Relaxed structures: In4Ga4S3Se5

Shear strain was applied to In4Ga4S3Se5 between [1-100] and [0001]. The strain is the decrease of the right angle between them, in hundredths of a radian. Indices refer to the conventional cell of the ordered crystal (P3m1). Only the atoms relaxed in the strained cells.

In4Ga4S3Se5 (P3m1), relaxed in PBE+D3(BJ) (VASP):
{"group": "P3m1", "cell": {"a": 3.83, "c": 32.397}, "sites": [["Ga", "1b", "1/3", "2/3", 0.0843], ["Ga", "1b", "1/3", "2/3", 0.16], ["Ga", "1b", "1/3", "2/3", 0.5807], ["Ga", "1c", "2/3", "1/3", 0.923], ["In", "1b", "1/3", "2/3", 0.6617], ["In", "1c", "2/3", "1/3", 0.3271], ["In", "1c", "2/3", "1/3", 0.4131], ["In", "1c", "2/3", "1/3", 0.8422], ["S", "1b", "1/3", "2/3", 0.2895], ["S", "1c", "2/3", "1/3", 0.0542], ["S", "1c", "2/3", "1/3", 0.5502], ["Se", "1b", "1/3", "2/3", 0.4562], ["Se", "1b", "1/3", "2/3", 0.7989], ["Se", "1b", "1/3", "2/3", 0.9587], ["Se", "1c", "2/3", "1/3", 0.1954], ["Se", "1c", "2/3", "1/3", 0.7048]]}

In4Ga4S3Se5 (P3m1), +2.25% shear strain between [1-100] and [0001], relaxed in PBE+D3(BJ) (VASP):
{"group": "Cm", "cell": {"a": 6.634, "b": 3.83, "c": 32.398, "beta": 91.29}, "sites": [["Ga", "2a", 0.1621, 0.5, 0.5807], ["Ga", "2a", 0.1628, 0.5, 0.0843], ["Ga", "2a", 0.1689, 0.5, 0.16], ["Ga", "2a", 0.3374, 0, 0.923], ["In", "2a", 0.1676, 0.5, 0.6617], ["In", "2a", 0.3317, 0, 0.8422], ["In", "2a", 0.3318, 0, 0.3271], ["In", "2a", 0.3368, 0, 0.4131], ["S", "2a", 0.1611, 0.5, 0.2895], ["S", "2a", 0.3255, 0, 0.5502], ["S", "2a", 0.3263, 0, 0.0542], ["Se", "2a", 0.1604, 0.5, 0.7989], ["Se", "2a", 0.1746, 0.5, 0.9587], ["Se", "2a", 0.1749, 0.5, 0.4562], ["Se", "2a", 0.3388, 0, 0.7048], ["Se", "2a", 0.3393, 0, 0.1954]]}

In4Ga4S3Se5 (P3m1), +4.5% shear strain between [1-100] and [0001], relaxed in PBE+D3(BJ) (VASP):
{"group": "Cm", "cell": {"a": 6.635, "b": 3.83, "c": 32.404, "beta": 92.58}, "sites": [["Ga", "2a", 0.1497, 0.5, 0.5809], ["Ga", "2a", 0.1498, 0.5, 0.0845], ["Ga", "2a", 0.1623, 0.5, 0.1602], ["Ga", "2a", 0.3496, 0, 0.9227], ["In", "2a", 0.1618, 0.5, 0.6619], ["In", "2a", 0.3371, 0, 0.8419], ["In", "2a", 0.3378, 0, 0.3269], ["In", "2a", 0.3501, 0, 0.413], ["S", "2a", 0.163, 0.5, 0.2893], ["S", "2a", 0.3097, 0, 0.5505], ["S", "2a", 0.3099, 0, 0.0544], ["Se", "2a", 0.1611, 0.5, 0.7986], ["Se", "2a", 0.1907, 0.5, 0.9584], ["Se", "2a", 0.1929, 0.5, 0.4561], ["Se", "2a", 0.3366, 0, 0.1956], ["Se", "2a", 0.3377, 0, 0.705]]}

In4Ga4S3Se5 (P3m1), +6.75% shear strain between [1-100] and [0001], relaxed in PBE+D3(BJ) (VASP) (doubtful: the cell's symmetry or starting geometry may have kept it from a lower structure):
{"group": "Cm", "cell": {"a": 6.637, "b": 3.83, "c": 32.415, "beta": 93.87}, "sites": [["Ga", "2a", 0.1134, 0.5, 0.5814], ["Ga", "2a", 0.1161, 0.5, 0.0847], ["Ga", "2a", 0.1399, 0.5, 0.1604], ["Ga", "2a", 0.385, 0, 0.9225], ["In", "2a", 0.1395, 0.5, 0.6624], ["In", "2a", 0.3584, 0, 0.3265], ["In", "2a", 0.3596, 0, 0.8416], ["In", "2a", 0.3855, 0, 0.4126], ["S", "2a", 0.1792, 0.5, 0.2889], ["S", "2a", 0.2698, 0, 0.551], ["S", "2a", 0.2724, 0, 0.0546], ["Se", "2a", 0.1786, 0.5, 0.7983], ["Se", "2a", 0.2306, 0.5, 0.9582], ["Se", "2a", 0.2334, 0.5, 0.4557], ["Se", "2a", 0.3183, 0, 0.1958], ["Se", "2a", 0.3205, 0, 0.7055]]}
